Relaxed structures: In2GaAlN4

One point defect at a time was put into In2GaAlN4: Al vacancy; In vacancy (site 1 of 2). The perfect cell has 32 atoms. Its lattice was held, and the atoms relaxed.

A neutral Al vacancy in In2GaAlN4 (I-4), 32-atom cell, spin-polarized, relaxed in PBEsol (VASP):
{"group": "I-4", "cell": {"a": 6.692, "c": 18.56}, "sites": [["Al", "2a", 0, 0, 0], ["Al", "2b", 0, 0, 0.5], ["Al", "2c", 0, 0.5, 0.25], ["Ga", "8g", 0.2435, 0.2534, 0.3769], ["In", "4e", 0, 0, 0.2525], ["In", "4f", 0, 0.5, 0.5029], ["In", "8g", 0.2481, 0.7512, 0.3755], ["N", "8g", 0.016, 0.7692, 0.059], ["N", "8g", 0.017, 0.2747, 0.3118], ["N", "8g", 0.0193, 0.7761, 0.5614], ["N", "8g", 0.0202, 0.2438, 0.8199]]}

A neutral In vacancy (site 1 of 2) in In2GaAlN4 (I-4), 32-atom cell, spin-polarized, relaxed in PBEsol (VASP):
{"group": "I-4", "cell": {"a": 6.692, "c": 18.56}, "sites": [["Al", "4e", 0, 0, 0.257], ["Al", "4f", 0, 0.5, 0.5024], ["Ga", "8g", 0.2411, 0.2526, 0.123], ["In", "2a", 0, 0, 0], ["In", "2b", 0, 0, 0.5], ["In", "2c", 0, 0.5, 0.25], ["In", "8g", 0.2466, 0.2503, 0.8749], ["N", "8g", 0.0135, 0.2769, 0.0584], ["N", "8g", 0.018, 0.7691, 0.3132], ["N", "8g", 0.0204, 0.8211, 0.8191], ["N", "8g", 0.0205, 0.2723, 0.5629]]}
